Relaxed structures: Ag4Cu

Films of Ag4Cu were cut with (100), (110) or (101) faces. Each has the bulk's composition, and bare surfaces. Indices refer to the conventional cell of the ordered crystal (I4/m). On the cubic axes of the simpler crystal in which Cu and Ag aren't told apart, (100) is of the type {310}, (110) is of the type {210} and (101) is of the type {531}. The in-plane lattice was held at the bulk's, and all atoms relaxed.

Ag4Cu (I4/m), relaxed in r2SCAN:
{"group": "I4/m", "cell": {"a": 6.423, "c": 3.925}, "sites": [["Ag", "8h", 0.1002, 0.2945, 0.5], ["Cu", "2a", 0, 0, 0]]}

Ag4Cu (I4/m), relaxed in PBEsol:
{"group": "I4/m", "cell": {"a": 6.316, "c": 3.927}, "sites": [["Ag", "8h", 0.1012, 0.2957, 0.5], ["Cu", "2a", 0, 0, 0]]}

The (100) surface of Ag4Cu (I4/m), 9.5 Å film, relaxed in r2SCAN:
15
Lattice="6.3886 0 0 0 3.9655 0 0 0 21.8966" pbc="T T F"
Ag 5.744 1.983 6.544
Ag 1.428 0 7.112
Cu 3.202 1.983 7.918
Ag 5.016 0 8.305
Ag 0.656 1.983 9.011
Ag 2.552 0 9.676
Ag 4.563 1.983 10.312
Cu 0 0 10.948
Ag 1.826 1.983 11.584
Ag 3.837 0 12.22
Ag 5.732 1.983 12.885
Ag 1.372 0 13.591
Cu 3.187 1.983 13.979
Ag 4.96 0 14.785
Ag 0.645 1.983 15.352

The (100) surface of Ag4Cu (I4/m), 9.5 Å film, relaxed in PBEsol:
15
Lattice="6.3158 0 0 0 3.9271 0 0 0 21.8966" pbc="T T F"
Ag 5.674 1.964 6.591
Ag 1.398 0 7.156
Cu 3.169 1.964 7.941
Ag 4.974 0 8.345
Ag 0.648 1.964 9.035
Ag 2.525 0 9.688
Ag 4.5 1.964 10.321
Cu 0 0 10.948
Ag 1.816 1.964 11.575
Ag 3.791 0 12.209
Ag 5.668 1.964 12.861
Ag 1.342 0 13.552
Cu 3.147 1.964 13.955
Ag 4.918 0 14.741
Ag 0.641 1.964 15.305

The (110) surface of Ag4Cu (I4/m), 13.4 Å film, relaxed in r2SCAN:
15
Lattice="4.9334 0.003 0 -1.5959 3.6301 0 0 0 25.4789" pbc="T T F"
Ag 2.66 3.335 6.59
Ag 1.737 0.764 7.299
Cu -0.743 1.839 8.232
Ag 1.687 2.908 9.12
Ag 0.81 0.356 9.996
Ag 3.35 1.473 10.963
Ag 0.852 2.54 11.859
Cu 0 0 12.739
Ag 2.486 1.093 13.62
Ag -0.013 2.16 14.516
Ag 2.528 3.277 15.482
Ag 1.65 0.725 16.359
Cu 4.081 1.794 17.247
Ag 1.6 2.869 18.18
Ag 0.678 0.298 18.889

The (110) surface of Ag4Cu (I4/m), 13.4 Å film, relaxed in PBEsol:
15
Lattice="4.8785 -0.0002 0 -1.5805 3.595 0 0 0 25.4789" pbc="T T F"
Ag 2.602 3.289 6.648
Ag 1.696 0.745 7.365
Cu -0.749 1.816 8.285
Ag 1.661 2.875 9.16
Ag 0.797 0.35 10.035
Ag 3.304 1.452 10.98
Ag 0.84 2.514 11.867
Cu 0 0 12.739
Ag 2.458 1.081 13.612
Ag -0.006 2.142 14.499
Ag 2.501 3.245 15.444
Ag 1.637 0.72 16.319
Cu 4.047 1.779 17.194
Ag 1.602 2.849 18.114
Ag 0.696 0.306 18.831

The (101) surface of Ag4Cu (I4/m), 10.0 Å film, relaxed in r2SCAN:
15
Lattice="4.9334 0.0011 0 -0.798 4.8684 0 0 0 22.3292" pbc="T T F"
Ag 3.232 3.154 6.573
Ag -0.01 0.901 7.115
Cu 0.749 3.491 7.856
Ag 2.39 1.233 8.392
Ag 3.217 3.897 9.162
Ag -0.041 1.738 9.83
Ag 0.796 4.374 10.486
Cu 2.398 2.154 11.165
Ag 3.202 4.803 11.843
Ag -0.096 2.57 12.499
Ag 1.579 0.412 13.167
Ag 2.406 3.076 13.937
Cu 4.046 0.818 14.474
Ag -0.127 3.406 15.215
Ag 1.564 1.155 15.757

The (101) surface of Ag4Cu (I4/m), 10.0 Å film, relaxed in PBEsol:
15
Lattice="4.8785 -0.0001 0 -0.7903 4.8141 0 0 0 22.3292" pbc="T T F"
Ag 3.195 3.126 6.615
Ag -0.013 0.903 7.156
Cu 0.741 3.467 7.889
Ag 2.364 1.236 8.431
Ag 3.183 3.866 9.18
Ag -0.045 1.722 9.843
Ag 0.783 4.329 10.495
Cu 2.371 2.13 11.165
Ag 3.168 4.745 11.835
Ag -0.092 2.537 12.486
Ag 1.559 0.393 13.15
Ag 2.377 3.024 13.898
Cu 4 0.792 14.44
Ag -0.124 3.357 15.173
Ag 1.546 1.134 15.714
